Relaxed structures: RuCu3Al8

In RuCu3Al8, one Cu atom in 9 (site 2 of 3) was replaced by Li or Zn. All runs used one cell of 36 atoms, in which the atoms and the lattice relaxed.

Li substituting for Cu (site 2 of 3) in RuCu3Al8 (C222), 1 in 9, relaxed in LDA (VASP):
{"group": "C222", "cell": {"a": 8.368, "b": 14.678, "c": 8.512}, "sites": [["Al", "4k", 0.25, 0.25, 0.5889], ["Al", "4k", 0.25, 0.25, 0.9081], ["Al", "8l", 0.086, 0.4191, 0.7511], ["Al", "8l", 0.0866, 0.0885, 0.7541], ["Al", "8l", 0.0879, 0.2477, 0.2496], ["Al", "8l", 0.2465, 0.4132, 0.4091], ["Al", "8l", 0.2491, 0.0839, 0.0877], ["Cu", "2a", 0, 0, 0], ["Cu", "2c", 0, 0.5, 0.5], ["Cu", "4g", 0, 0.3336, 0], ["Cu", "4h", 0, 0.1644, 0.5], ["Cu", "4h", 0, 0.3322, 0.5], ["Li", "2d", 0, 0, 0.5], ["Ru", "2b", 0, 0.5, 0], ["Ru", "4g", 0, 0.1681, 0]]}

Zn substituting for Cu (site 2 of 3) in RuCu3Al8 (C222), 1 in 9, relaxed in LDA (VASP):
{"group": "C222", "cell": {"a": 8.421, "b": 14.59, "c": 8.538}, "sites": [["Al", "4k", 0.25, 0.25, 0.5909], ["Al", "4k", 0.25, 0.25, 0.9112], ["Al", "8l", 0.0872, 0.4195, 0.7513], ["Al", "8l", 0.0883, 0.2468, 0.2486], ["Al", "8l", 0.0921, 0.088, 0.757], ["Al", "8l", 0.2435, 0.4141, 0.4064], ["Al", "8l", 0.2495, 0.0831, 0.0889], ["Cu", "2a", 0, 0, 0], ["Cu", "2c", 0, 0.5, 0.5], ["Cu", "4g", 0, 0.3337, 0], ["Cu", "4h", 0, 0.1649, 0.5], ["Cu", "4h", 0, 0.3318, 0.5], ["Ru", "2b", 0, 0.5, 0], ["Ru", "4g", 0, 0.1676, 0], ["Zn", "2d", 0, 0, 0.5]]}
